Relaxed structures: Nb2Mo6CN7

The amount of Bi in Nb2Mo6CN7 was varied, by putting it in place of one Mo atom (site 2 of 6) in cells of 64 and 16 atoms. In each cell the atoms and the lattice relaxed.

Nb2Mo6CN7 (P3m1), relaxed in PBEsol:
{"group": "P3m1", "cell": {"a": 2.864, "c": 22.662}, "sites": [["C", "1b", "1/3", "2/3", 0.5648], ["Mo", "1a", 0, 0, 0.0007], ["Mo", "1a", 0, 0, 0.125], ["Mo", "1a", 0, 0, 0.2492], ["Mo", "1a", 0, 0, 0.5012], ["Mo", "1a", 0, 0, 0.6249], ["Mo", "1a", 0, 0, 0.7495], ["N", "1b", "1/3", "2/3", 0.0653], ["N", "1b", "1/3", "2/3", 0.1845], ["N", "1b", "1/3", "2/3", 0.6857], ["N", "1c", "2/3", "1/3", 0.3114], ["N", "1c", "2/3", "1/3", 0.4373], ["N", "1c", "2/3", "1/3", 0.8124], ["N", "1c", "2/3", "1/3", 0.9381], ["Nb", "1a", 0, 0, 0.3748], ["Nb", "1a", 0, 0, 0.8752]]}

Nb2Mo6CN7 (P3m1), relaxed in HSE06:
{"group": "P3m1", "cell": {"a": 2.861, "c": 22.65}, "sites": [["C", "1b", "1/3", "2/3", 0.5654], ["Mo", "1a", 0, 0, 0.0001], ["Mo", "1a", 0, 0, 0.125], ["Mo", "1a", 0, 0, 0.2498], ["Mo", "1a", 0, 0, 0.5012], ["Mo", "1a", 0, 0, 0.6249], ["Mo", "1a", 0, 0, 0.7493], ["N", "1b", "1/3", "2/3", 0.0663], ["N", "1b", "1/3", "2/3", 0.1835], ["N", "1b", "1/3", "2/3", 0.6854], ["N", "1c", "2/3", "1/3", 0.3114], ["N", "1c", "2/3", "1/3", 0.4372], ["N", "1c", "2/3", "1/3", 0.8127], ["N", "1c", "2/3", "1/3", 0.938], ["Nb", "1a", 0, 0, 0.3751], ["Nb", "1a", 0, 0, 0.8748]]}

Bi substituting for Mo (site 2 of 6) in Nb2Mo6CN7 (P3m1), 4.17% Bi, relaxed in PBEsol:
{"group": "P3m1", "cell": {"a": 5.757, "c": 22.858}, "sites": [["Bi", "1a", 0, 0, 0.2511], ["C", "1c", "2/3", "1/3", 0.5667], ["C", "3d", 0.166, 0.3321, 0.5669], ["Mo", "1a", 0, 0, 0.1204], ["Mo", "1a", 0, 0, 0.5037], ["Mo", "1a", 0, 0, 0.6263], ["Mo", "1a", 0, 0, 0.7496], ["Mo", "1a", 0, 0, 0.9976], ["Mo", "3d", 0.0003, 0.5002, 0.6262], ["Mo", "3d", 0.0031, 0.5015, 0.1207], ["Mo", "3d", 0.0046, 0.5023, 0.5038], ["Mo", "3d", 0.5006, 0.0012, 0.9979], ["Mo", "3d", 0.5076, 0.0153, 0.7493], ["Mo", "3d", 0.5081, 0.0162, 0.251], ["N", "1b", "1/3", "2/3", 0.3098], ["N", "1b", "1/3", "2/3", 0.4412], ["N", "1b", "1/3", "2/3", 0.8098], ["N", "1b", "1/3", "2/3", 0.9363], ["N", "1c", "2/3", "1/3", 0.0628], ["N", "1c", "2/3", "1/3", 0.1812], ["N", "1c", "2/3", "1/3", 0.6851], ["N", "3d", 0.1666, 0.3332, 0.0614], ["N", "3d", 0.1672, 0.3344, 0.687], ["N", "3d", 0.1751, 0.3501, 0.1761], ["N", "3d", 0.3336, 0.1668, 0.8121], ["N", "3d", 0.3339, 0.1669, 0.9359], ["N", "3d", 0.3353, 0.1677, 0.4409], ["N", "3d", 0.3564, 0.1782, 0.32], ["Nb", "1a", 0, 0, 0.3789], ["Nb", "1a", 0, 0, 0.8737], ["Nb", "3d", 0.0008, 0.5004, 0.8737], ["Nb", "3d", 0.5006, 0.0012, 0.3789]]}

Bi substituting for Mo (site 2 of 6) in Nb2Mo6CN7 (P3m1), 4.17% Bi, relaxed in r2SCAN:
{"group": "P3m1", "cell": {"a": 5.798, "c": 23.007}, "sites": [["Bi", "1a", 0, 0, 0.2515], ["C", "1c", "2/3", "1/3", 0.5665], ["C", "3d", 0.1657, 0.3314, 0.5673], ["Mo", "1a", 0, 0, 0.12], ["Mo", "1a", 0, 0, 0.504], ["Mo", "1a", 0, 0, 0.6263], ["Mo", "1a", 0, 0, 0.7494], ["Mo", "1a", 0, 0, 0.9973], ["Mo", "3d", 0.0002, 0.5001, 0.6259], ["Mo", "3d", 0.0034, 0.5017, 0.1205], ["Mo", "3d", 0.0131, 0.5065, 0.5041], ["Mo", "3d", 0.0175, 0.5087, 0.9973], ["Mo", "3d", 0.5117, 0.0234, 0.2514], ["Mo", "3d", 0.5117, 0.0234, 0.7493], ["N", "1b", "1/3", "2/3", 0.3083], ["N", "1b", "1/3", "2/3", 0.4406], ["N", "1b", "1/3", "2/3", 0.8087], ["N", "1b", "1/3", "2/3", 0.9342], ["N", "1c", "2/3", "1/3", 0.0616], ["N", "1c", "2/3", "1/3", 0.1807], ["N", "1c", "2/3", "1/3", 0.6842], ["N", "3d", 0.1665, 0.3331, 0.0621], ["N", "3d", 0.1676, 0.3351, 0.6871], ["N", "3d", 0.1745, 0.349, 0.1756], ["N", "3d", 0.3334, 0.1667, 0.8123], ["N", "3d", 0.334, 0.167, 0.9364], ["N", "3d", 0.3356, 0.1678, 0.4417], ["N", "3d", 0.3546, 0.1773, 0.3209], ["Nb", "1a", 0, 0, 0.3795], ["Nb", "1a", 0, 0, 0.8737], ["Nb", "3d", 0.5, 0.0001, 0.8734], ["Nb", "3d", 0.5011, 0.0022, 0.3793]]}

Bi substituting for Mo (site 2 of 6) in Nb2Mo6CN7 (P3m1), 4.17% Bi, relaxed in HSE06:
{"group": "P3m1", "cell": {"a": 5.757, "c": 22.853}, "sites": [["Bi", "1a", 0, 0, 0.252], ["C", "1c", "2/3", "1/3", 0.567], ["C", "3d", 0.1657, 0.3314, 0.5674], ["Mo", "1a", 0, 0, 0.12], ["Mo", "1a", 0, 0, 0.5036], ["Mo", "1a", 0, 0, 0.6262], ["Mo", "1a", 0, 0, 0.7494], ["Mo", "1a", 0, 0, 0.9968], ["Mo", "3d", 0.0001, 0.5, 0.6259], ["Mo", "3d", 0.0044, 0.5022, 0.1208], ["Mo", "3d", 0.0134, 0.5067, 0.5036], ["Mo", "3d", 0.5079, 0.0158, 0.9976], ["Mo", "3d", 0.5109, 0.0219, 0.2512], ["Mo", "3d", 0.5119, 0.0239, 0.7493], ["N", "1b", "1/3", "2/3", 0.309], ["N", "1b", "1/3", "2/3", 0.4405], ["N", "1b", "1/3", "2/3", 0.809], ["N", "1b", "1/3", "2/3", 0.9378], ["N", "1c", "2/3", "1/3", 0.065], ["N", "1c", "2/3", "1/3", 0.1805], ["N", "1c", "2/3", "1/3", 0.684], ["N", "3d", 0.1674, 0.3349, 0.6864], ["N", "3d", 0.1675, 0.335, 0.0623], ["N", "3d", 0.1746, 0.3492, 0.1756], ["N", "3d", 0.3343, 0.1672, 0.8123], ["N", "3d", 0.3346, 0.1673, 0.9352], ["N", "3d", 0.3361, 0.168, 0.4416], ["N", "3d", 0.3545, 0.1772, 0.3205], ["Nb", "1a", 0, 0, 0.3792], ["Nb", "1a", 0, 0, 0.8735], ["Nb", "3d", 0.0018, 0.5009, 0.8735], ["Nb", "3d", 0.5011, 0.0021, 0.3789]]}

Bi substituting for Mo (site 2 of 6) in Nb2Mo6CN7 (P3m1), 16.7% Bi, relaxed in PBEsol:
16
Lattice="2.9122 0.0005 -0.0079 -1.4556 2.5283 0.0297 -0.0639 0.2411 23.8021" pbc="T T T"
N -0.071 1.622 1.148
Mo 1.389 2.451 2.5
N -0.063 1.591 3.689
Bi -0.075 1.59 6.05
N 1.274 1.228 8.191
Nb 2.737 0.332 9.388
N 1.285 1.16 10.881
Mo 2.744 0.31 12.245
C -0.164 1.975 13.718
Mo 2.752 0.278 15.038
N -0.157 1.949 16.435
Mo 2.759 0.25 17.835
N 1.306 1.08 19.263
Nb 2.766 0.222 20.66
N 1.314 1.052 22.091
Mo 1.318 2.722 23.513

Bi substituting for Mo (site 2 of 6) in Nb2Mo6CN7 (P3m1), 16.7% Bi, relaxed in HSE06 (doubtful: this method may have relaxed the cell to another structure than the given one):
16
Lattice="2.9116 0.006 -0.0969 -1.4513 2.524 0.1032 -0.7903 0.512 23.9856" pbc="T T T"
N 0.307 1.468 1.119
Mo -1.099 2.276 2.524
N 0.402 1.407 3.64
Bi 0.12 1.711 6.09
N 0.372 1.528 8.32
Nb 1.909 0.639 9.462
N 0.505 1.446 11.007
Mo 2.001 0.579 12.31
C -0.855 2.224 13.898
Mo 2.097 0.516 15.098
N -0.766 2.165 16.588
Mo 2.189 0.456 17.89
N 0.78 1.266 19.376
Nb -2.081 2.914 20.909
N 0.875 1.204 22.183
Mo -1.986 2.851 23.729
